Relaxed structures: Mn2PI

In Mn2PI, every Mn atom was replaced by Fe or Cu. Each began in the structure of Mn2PI, and the atoms and the lattice relaxed within its symmetry.

Cu2PI (R-3m), held on the lattice of Mn2PI, relaxed in PBEsol (VASP):
{"group": "R-3m", "cell": {"a": 3.69, "c": 17.605}, "sites": [["Cu", "6c", 0, 0, 0.2251], ["I", "3a", 0, 0, 0], ["P", "3b", 0, 0, 0.5]]}
